Relaxed structures: Sc2AlN3

In Sc2AlN3, every Al atom was replaced by B, Ga or In. Each began in the structure of Sc2AlN3, and the atoms and the lattice relaxed within its symmetry.

Sc2BN3 (P-3m1), unstable to distortion according to a learned potential, relaxed in PBE (Quantum ESPRESSO):
{"group": "P-3m1", "cell": {"a": 3.021, "c": 7.178}, "sites": [["B", "1a", 0, 0, 0], ["N", "1b", 0, 0, 0.5], ["N", "2d", "1/3", "2/3", 0.8678], ["Sc", "2d", "1/3", "2/3", 0.3138]]}

Sc2GaN3 (P-3m1), relaxed in PBE (Quantum ESPRESSO):
{"group": "P-3m1", "cell": {"a": 3.156, "c": 7.575}, "sites": [["Ga", "1a", 0, 0, 0], ["N", "1b", 0, 0, 0.5], ["N", "2d", "1/3", "2/3", 0.8418], ["Sc", "2d", "1/3", "2/3", 0.3267]]}

Sc2InN3 (P-3m1), relaxed in PBE (Quantum ESPRESSO):
{"group": "P-3m1", "cell": {"a": 3.25, "c": 7.857}, "sites": [["In", "1a", 0, 0, 0], ["N", "1b", 0, 0, 0.5], ["N", "2d", "1/3", "2/3", 0.8236], ["Sc", "2d", "1/3", "2/3", 0.3347]]}

Sc2GaN3 (P-3m1), held on the lattice of Sc2AlN3, relaxed in PBE (Quantum ESPRESSO):
{"group": "P-3m1", "cell": {"a": 3.103, "c": 7.545}, "sites": [["Ga", "1a", 0, 0, 0], ["N", "1b", 0, 0, 0.5], ["N", "2d", "1/3", "2/3", 0.8424], ["Sc", "2d", "1/3", "2/3", 0.3266]]}
